Relaxed structures: AsSbCl3I3

In a sheet of AsSbCl3I3, a fraction x of the Cl atoms was replaced by Br. Every composition used one cell of 16 atoms with 6 of these sites, and the atoms and the in-plane lattice relaxed.

A sheet of AsSbCl3I3, relaxed in r2SCAN (VASP):
16
Lattice="-0.0028 13.0932 0 -7.5591 0.0016 0 0 0 16.1779" pbc="T T F"
I -4.862 0.041 6.413
I -1.384 2.315 6.412
I -5.092 4.19 6.412
I -1.084 6.587 6.413
I -5.165 8.862 6.412
I -1.314 10.736 6.412
Sb -3.78 2.183 7.792
Sb -0.001 8.729 7.792
As 0 0 8.679
As -3.781 6.548 8.679
Cl -1.923 0.052 9.785
Cl -6.554 1.642 9.785
Cl -2.865 4.857 9.786
Cl -5.704 6.6 9.785
Cl -2.776 8.188 9.785
Cl -6.646 11.405 9.786

A sheet of AsSbCl3I3, relaxed in PBE (VASP):
16
Lattice="-0.0101 13.2031 0 -7.6278 0.0058 0 0 0 16.1779" pbc="T T F"
I -4.96 0.076 6.398
I -1.4 2.269 6.393
I -5.079 4.257 6.391
I -1.151 6.674 6.398
I -5.219 8.874 6.393
I -1.27 10.855 6.391
Sb -3.813 2.203 7.795
Sb -7.632 8.807 7.795
As -0.001 0.001 8.679
As -3.82 6.606 8.679
Cl -1.948 0.117 9.8
Cl -6.558 1.636 9.802
Cl -2.95 4.865 9.807
Cl -5.767 6.722 9.8
Cl -2.749 8.235 9.802
Cl -6.769 11.47 9.807

A sheet of AsSbBrCl2I3, relaxed in r2SCAN (VASP):
16
Lattice="-0.024 12.9726 0 -7.5472 0.0139 0 0 0 16.311" pbc="T T F"
I -1.376 2.228 6.427
I -5.161 8.721 6.427
I -4.898 0.029 6.481
I -5.042 4.187 6.454
I -1.137 6.508 6.481
I -1.28 10.666 6.454
Sb -3.765 2.157 7.842
Sb -7.55 8.65 7.842
As -3.8 6.483 8.744
As -0.038 12.963 8.744
Cl -1.955 0.005 9.826
Cl -5.74 6.498 9.826
Br -6.515 1.794 9.948
Cl -2.879 4.795 9.857
Br -2.753 8.273 9.948
Cl -6.664 11.288 9.857

A sheet of AsSbBrCl2I3, relaxed in PBE (VASP):
16
Lattice="-0.0134 13.0403 0 -7.593 0.0077 0 0 0 16.311" pbc="T T F"
I -1.388 2.164 6.431
I -5.192 8.688 6.431
I -4.995 0.061 6.472
I -5.013 4.244 6.453
I -1.205 6.578 6.472
I -1.223 10.76 6.453
Sb -3.798 2.162 7.877
Sb -7.601 8.686 7.877
As -3.817 6.513 8.714
As -0.027 13.029 8.714
Cl -1.972 0.073 9.837
Cl -5.775 6.597 9.837
Br -6.478 1.774 9.942
Cl -2.934 4.773 9.853
Br -2.688 8.291 9.942
Cl -6.737 11.297 9.853

A sheet of As2Sb2Br3Cl3I6, relaxed in r2SCAN (VASP):
16
Lattice="0.0013 12.9941 0 -7.5007 -0.0008 0 0 0 16.3258" pbc="T T F"
I -4.898 0.065 6.448
I -5.098 8.7 6.424
I -1.242 10.702 6.424
I -1.354 2.245 6.483
I -5.009 4.222 6.482
I -1.147 6.546 6.463
Sb -7.498 8.664 7.826
Sb -3.752 2.164 7.868
As -3.771 6.51 8.749
As -7.476 12.98 8.746
Cl -5.715 6.526 9.826
Cl -6.511 11.29 9.82
Cl -6.482 1.629 9.863
Br -2.75 8.337 9.923
Br -2.745 4.717 9.97
Br -2.047 12.98 9.962

A sheet of As2Sb2Br3Cl3I6, relaxed in PBE (VASP):
16
Lattice="0.0001 13.0481 0 -7.5308 -0.0001 0 0 0 16.3258" pbc="T T F"
I -5.118 8.653 6.443
I -1.186 10.778 6.431
I -4.982 0.106 6.457
I -1.355 2.188 6.477
I -4.964 4.286 6.491
I -1.22 6.602 6.468
Sb -3.754 2.179 7.924
Sb -0.011 8.693 7.881
As -3.794 6.526 8.694
As -7.501 13.046 8.701
Cl -5.752 6.611 9.824
Cl -6.594 11.303 9.821
Br -2.079 0.075 9.945
Cl -6.446 1.633 9.853
Br -2.68 8.334 9.912
Br -2.809 4.672 9.953

A sheet of As2Sb2Br5ClI6, relaxed in r2SCAN (VASP):
16
Lattice="0.008 12.9731 0 -7.4569 -0.0046 0 0 0 16.3556" pbc="T T F"
I -4.898 0.086 6.445
I -1.195 6.565 6.449
I -5.055 8.654 6.443
I -1.21 10.726 6.434
I -1.324 2.209 6.495
I -4.947 4.242 6.471
Sb -0.002 8.657 7.847
Sb -3.73 2.169 7.873
As -3.73 6.497 8.75
As -7.43 12.966 8.754
Cl -6.468 1.669 9.854
Br -2.654 4.707 9.941
Br -5.819 6.468 9.938
Br -2.716 8.327 9.933
Br -6.359 11.169 9.935
Br -2.052 12.962 9.961

A sheet of As2Sb2Br5ClI6, relaxed in PBE (VASP):
16
Lattice="0.0008 12.9806 0 -7.4655 -0.0005 0 0 0 16.3556" pbc="T T F"
I -4.979 0.123 6.462
I -1.322 2.138 6.497
I -4.892 4.298 6.492
I -1.269 6.594 6.486
I -5.056 8.577 6.483
I -1.149 10.77 6.464
Sb -3.724 2.175 7.958
Sb -0.009 8.659 7.959
As -7.442 0.009 8.665
As -3.74 6.494 8.653
Cl -6.399 1.673 9.819
Br -2.089 0.087 9.928
Br -2.724 4.631 9.91
Br -5.854 6.548 9.915
Br -2.634 8.299 9.914
Br -6.436 11.13 9.916

A sheet of As2Sb2Br5ClI6, relaxed in WC (SIESTA):
16
Lattice="-0.0184 12.3066 0 -7.0736 0.0105 0 0 0 16.3556" pbc="T T F"
I -4.724 4.183 6.548
I -4.801 12.286 6.505
I -1.135 2.024 6.552
I -1.256 6.134 6.559
I -4.667 8.168 6.551
I -1.197 10.341 6.555
As -7.054 0.016 8.275
Sb -3.551 2.045 8.307
As -3.557 6.156 8.295
Sb -0.015 8.217 8.322
Cl -5.889 1.737 9.711
Br -2.12 0.132 9.873
Br -2.571 4.237 9.865
Br -5.711 6.26 9.867
Br -2.398 7.968 9.88
Br -6.077 10.428 9.855

A sheet of AsSbBr3I3, relaxed in r2SCAN (VASP):
16
Lattice="0.0013 12.9283 0 -7.4616 -0.0008 0 0 0 16.3704" pbc="T T F"
I -4.931 0.075 6.459
I -1.329 2.155 6.46
I -4.932 4.235 6.46
I -1.2 6.54 6.459
I -5.059 8.619 6.46
I -1.2 10.699 6.46
Sb -3.731 2.155 7.87
Sb 0.001 8.619 7.87
As 0 0 8.75
As -3.73 6.463 8.75
Br -6.449 1.828 9.941
Br -2.652 4.672 9.94
Br -5.82 6.425 9.941
Br -2.718 8.292 9.941
Br -6.382 11.135 9.94
Br -2.089 12.89 9.941

A sheet of AsSbBr3I3, relaxed in PBE (VASP):
16
Lattice="0.0007 12.904 0 -7.448 -0.0004 0 0 0 16.3704" pbc="T T F"
I -4.999 0.104 6.494
I -1.314 2.07 6.494
I -4.86 4.278 6.495
I -1.275 6.556 6.494
I -5.038 8.522 6.494
I -1.136 10.731 6.495
Sb -3.724 2.151 7.999
Sb 0 8.603 7.999
As 0 0 8.625
As -3.724 6.452 8.625
Br -2.119 0.055 9.905
Br -6.34 1.807 9.904
Br -2.711 4.589 9.904
Br -5.842 6.507 9.905
Br -2.616 8.259 9.904
Br -6.434 11.041 9.904

A sheet of AsSbBr3I3, relaxed in WC (SIESTA):
16
Lattice="-0.0015 12.312 0 -7.1042 0.0008 0 0 0 16.3704" pbc="T T F"
I -1.12 2.007 6.546
I -4.729 4.182 6.545
I -1.254 6.125 6.546
I -4.673 8.163 6.546
I -1.177 10.338 6.545
I -4.807 12.281 6.546
As 0 0 8.278
Sb -3.552 2.054 8.315
As -3.553 6.156 8.278
Sb -0.001 8.21 8.315
Br -2.154 0.107 9.863
Br -5.937 1.811 9.865
Br -2.569 4.237 9.862
Br -5.707 6.263 9.863
Br -2.385 7.967 9.865
Br -6.121 10.393 9.862
